Computed properties of Zn2Ge2As3P (C2)

Zn2Ge2As3P was modelled from ZnGeP2 (I-42d) by replacing 75% of the P by As in an ordered pattern.

How was it computed?
PBE: plane-wave DFT, gave the structure
HSEsol: hybrid DFT, at the PBE geometry
SevenNet-l3i5: machine-learned potential, relaxed for itself

Computing times, on virtual CPUs of a shared Intel Xeon (Granite Rapids) server
Method | k-points | One run
PBE | 7×7×7 | 3.4 min on 2 CPUs
HSEsol | 4×4×4 | 6.9 min on 2 CPUs
SevenNet-l3i5 | n/a | under 1 s on 1 CPU
One run is the wall time to compute the 8-atom cell from scratch, at fixed geometry with those k-points, plus any analysis of its bands, orbitals and charges, which differs between methods.

The formation energy's elemental references include orthorhombic P.

Where are the atoms?
The crystal is monoclinic (C2). Its primitive cell in JSON:
{"lattice_angstrom": [[2.8214, 2.8479, 5.6065], [-2.8503, -2.8479, 5.6212], [2.8503, -2.8479, -5.6212]], "species": ["As", "As", "As", "P", "Zn", "Zn", "Ge", "Ge"], "fractional": [[0.625, 0.6227, 0.4977], [0.8775, 0.3722, 0.9999], [0.3725, 0.8723, 0.9946], [0.125, 0.1306, 0.5056], [0.2437, 0.7624, 0.497], [0.0063, 0.0033, 0.0187], [0.7562, 0.2446, 0.4982], [0.4938, 0.4919, 0.9883]]}

What is known of its stability?
At 0 K, PBE finds no imaginary vibration at the zone centre. Its PBE energy of mixing from ZnGeP2 and ZnGeAs2 in the I-42d structure is +3 meV/atom.

What does the calculation predict?
Property | Method and value
Band gap (eV) | PBE gives 0.24, HSEsol gives 0.99
Formation energy (eV/atom) | PBE gives −0.178, SevenNet-l3i5 gives −0.186
Volume per atom (Å³) | PBE gives 22.67, SevenNet-l3i5 gives 22.73
Bulk modulus (GPa) | PBE gives 63, SevenNet-l3i5 gives 66
Shear modulus (GPa) | PBE gives 40, SevenNet-l3i5 gives 24

The PBE gap is so narrow that the bands may be crossed or inverted.